Relaxed structures: GaAl3P2As2

Hydrostatic pressure was applied to GaAl3P2As2. The atoms and the lattice relaxed at each pressure.

GaAl3P2As2 (Pmm2), relaxed in r2SCAN (VASP):
{"group": "Pmm2", "cell": {"a": 3.941, "b": 3.941, "c": 11.124}, "sites": [["Al", "1a", 0, 0, 0.0003], ["Al", "1a", 0, 0, 0.4998], ["Al", "1d", 0.5, 0.5, 0.7589], ["As", "1b", 0, 0.5, 0.3707], ["As", "1c", 0.5, 0, 0.6293], ["Ga", "1d", 0.5, 0.5, 0.2411], ["P", "1b", 0, 0.5, 0.8797], ["P", "1c", 0.5, 0, 0.1203]]}

GaAl3P2As2 (Pmm2), relaxed in PBEsol (VASP):
{"group": "Pmm2", "cell": {"a": 3.941, "b": 3.941, "c": 11.116}, "sites": [["Al", "1a", 0, 0, 0.5005], ["Al", "1a", 0, 0, 0.9994], ["Al", "1d", 0.5, 0.5, 0.2406], ["As", "1b", 0, 0.5, 0.3706], ["As", "1c", 0.5, 0, 0.6301], ["Ga", "1d", 0.5, 0.5, 0.7594], ["P", "1b", 0, 0.5, 0.8794], ["P", "1c", 0.5, 0, 0.12]]}

GaAl3P2As2 (Pmm2), relaxed in HSE06 (VASP):
{"group": "Pmm2", "cell": {"a": 3.937, "b": 3.937, "c": 11.127}, "sites": [["Al", "1a", 0, 0, 0.0001], ["Al", "1a", 0, 0, 0.5], ["Al", "1d", 0.5, 0.5, 0.7589], ["As", "1b", 0, 0.5, 0.3709], ["As", "1c", 0.5, 0, 0.6294], ["Ga", "1d", 0.5, 0.5, 0.2411], ["P", "1b", 0, 0.5, 0.8795], ["P", "1c", 0.5, 0, 0.1201]]}

GaAl3P2As2 (Pmm2), at 1.5 GPa, relaxed in r2SCAN (VASP):
{"group": "Pmm2", "cell": {"a": 3.918, "b": 3.919, "c": 11.058}, "sites": [["Al", "1a", 0, 0, 0.0004], ["Al", "1a", 0, 0, 0.4998], ["Al", "1d", 0.5, 0.5, 0.7589], ["As", "1b", 0, 0.5, 0.3707], ["As", "1c", 0.5, 0, 0.6293], ["Ga", "1d", 0.5, 0.5, 0.241], ["P", "1b", 0, 0.5, 0.8797], ["P", "1c", 0.5, 0, 0.1203]]}

GaAl3P2As2 (Pmm2), at 1.5 GPa, relaxed in PBEsol (VASP):
{"group": "Pmm2", "cell": {"a": 3.917, "b": 3.918, "c": 11.047}, "sites": [["Al", "1a", 0, 0, 0.5005], ["Al", "1a", 0, 0, 0.9994], ["Al", "1d", 0.5, 0.5, 0.2406], ["As", "1b", 0, 0.5, 0.3706], ["As", "1c", 0.5, 0, 0.6301], ["Ga", "1d", 0.5, 0.5, 0.7594], ["P", "1b", 0, 0.5, 0.8794], ["P", "1c", 0.5, 0, 0.1199]]}

GaAl3P2As2 (Pmm2), at 1.5 GPa, relaxed in HSE06 (VASP):
{"group": "Pmm2", "cell": {"a": 3.914, "b": 3.914, "c": 11.063}, "sites": [["Al", "1a", 0, 0, 0.0001], ["Al", "1a", 0, 0, 0.5], ["Al", "1d", 0.5, 0.5, 0.7589], ["As", "1b", 0, 0.5, 0.3708], ["As", "1c", 0.5, 0, 0.6294], ["Ga", "1d", 0.5, 0.5, 0.2411], ["P", "1b", 0, 0.5, 0.8796], ["P", "1c", 0.5, 0, 0.1202]]}

GaAl3P2As2 (Pmm2), at 3 GPa, relaxed in r2SCAN (VASP):
{"group": "Pmm2", "cell": {"a": 3.897, "b": 3.898, "c": 10.995}, "sites": [["Al", "1a", 0, 0, 0.0004], ["Al", "1a", 0, 0, 0.4998], ["Al", "1d", 0.5, 0.5, 0.759], ["As", "1b", 0, 0.5, 0.3706], ["As", "1c", 0.5, 0, 0.6293], ["Ga", "1d", 0.5, 0.5, 0.2409], ["P", "1b", 0, 0.5, 0.8797], ["P", "1c", 0.5, 0, 0.1204]]}

GaAl3P2As2 (Pmm2), at 3 GPa, relaxed in PBEsol (VASP):
{"group": "Pmm2", "cell": {"a": 3.895, "b": 3.896, "c": 10.983}, "sites": [["Al", "1a", 0, 0, 0.5005], ["Al", "1a", 0, 0, 0.9994], ["Al", "1d", 0.5, 0.5, 0.2406], ["As", "1b", 0, 0.5, 0.3706], ["As", "1c", 0.5, 0, 0.6301], ["Ga", "1d", 0.5, 0.5, 0.7595], ["P", "1b", 0, 0.5, 0.8794], ["P", "1c", 0.5, 0, 0.1199]]}

GaAl3P2As2 (Pmm2), at 3 GPa, relaxed in HSE06 (VASP):
{"group": "Pmm2", "cell": {"a": 3.894, "b": 3.894, "c": 11.009}, "sites": [["Al", "1a", 0, 0, 0.5], ["Al", "1a", 0, 0, 0.9999], ["Al", "1d", 0.5, 0.5, 0.241], ["As", "1b", 0, 0.5, 0.3706], ["As", "1c", 0.5, 0, 0.6292], ["Ga", "1d", 0.5, 0.5, 0.759], ["P", "1b", 0, 0.5, 0.8798], ["P", "1c", 0.5, 0, 0.1204]]}

GaAl3P2As2 (Pmm2), at 4.5 GPa, relaxed in r2SCAN (VASP):
{"group": "Pmm2", "cell": {"a": 3.878, "b": 3.878, "c": 10.938}, "sites": [["Al", "1a", 0, 0, 0.0004], ["Al", "1a", 0, 0, 0.4997], ["Al", "1d", 0.5, 0.5, 0.759], ["As", "1b", 0, 0.5, 0.3706], ["As", "1c", 0.5, 0, 0.6293], ["Ga", "1d", 0.5, 0.5, 0.2409], ["P", "1b", 0, 0.5, 0.8797], ["P", "1c", 0.5, 0, 0.1204]]}

GaAl3P2As2 (Pmm2), at 4.5 GPa, relaxed in PBEsol (VASP):
{"group": "Pmm2", "cell": {"a": 3.875, "b": 3.876, "c": 10.924}, "sites": [["Al", "1a", 0, 0, 0.5005], ["Al", "1a", 0, 0, 0.9994], ["Al", "1d", 0.5, 0.5, 0.2405], ["As", "1b", 0, 0.5, 0.3706], ["As", "1c", 0.5, 0, 0.6302], ["Ga", "1d", 0.5, 0.5, 0.7596], ["P", "1b", 0, 0.5, 0.8793], ["P", "1c", 0.5, 0, 0.1199]]}

GaAl3P2As2 (Pmm2), at 4.5 GPa, relaxed in HSE06 (VASP):
{"group": "Pmm2", "cell": {"a": 3.875, "b": 3.875, "c": 10.953}, "sites": [["Al", "1a", 0, 0, 0.5], ["Al", "1a", 0, 0, 0.9999], ["Al", "1d", 0.5, 0.5, 0.241], ["As", "1b", 0, 0.5, 0.3706], ["As", "1c", 0.5, 0, 0.6292], ["Ga", "1d", 0.5, 0.5, 0.759], ["P", "1b", 0, 0.5, 0.8798], ["P", "1c", 0.5, 0, 0.1204]]}

GaAl3P2As2 (Pmm2), at 6 GPa, relaxed in r2SCAN (VASP):
{"group": "Pmm2", "cell": {"a": 3.86, "b": 3.86, "c": 10.883}, "sites": [["Al", "1a", 0, 0, 0.0004], ["Al", "1a", 0, 0, 0.4997], ["Al", "1d", 0.5, 0.5, 0.759], ["As", "1b", 0, 0.5, 0.3706], ["As", "1c", 0.5, 0, 0.6293], ["Ga", "1d", 0.5, 0.5, 0.2409], ["P", "1b", 0, 0.5, 0.8797], ["P", "1c", 0.5, 0, 0.1204]]}

GaAl3P2As2 (Pmm2), at 6 GPa, relaxed in PBEsol (VASP):
{"group": "Pmm2", "cell": {"a": 3.856, "b": 3.857, "c": 10.867}, "sites": [["Al", "1a", 0, 0, 0.5005], ["Al", "1a", 0, 0, 0.9994], ["Al", "1d", 0.5, 0.5, 0.2405], ["As", "1b", 0, 0.5, 0.3706], ["As", "1c", 0.5, 0, 0.6302], ["Ga", "1d", 0.5, 0.5, 0.7596], ["P", "1b", 0, 0.5, 0.8793], ["P", "1c", 0.5, 0, 0.1199]]}

GaAl3P2As2 (Pmm2), at 6 GPa, relaxed in HSE06 (VASP):
{"group": "Pmm2", "cell": {"a": 3.857, "b": 3.858, "c": 10.9}, "sites": [["Al", "1a", 0, 0, 0.5001], ["Al", "1a", 0, 0, 0.9998], ["Al", "1d", 0.5, 0.5, 0.241], ["As", "1b", 0, 0.5, 0.3706], ["As", "1c", 0.5, 0, 0.6293], ["Ga", "1d", 0.5, 0.5, 0.7591], ["P", "1b", 0, 0.5, 0.8798], ["P", "1c", 0.5, 0, 0.1204]]}
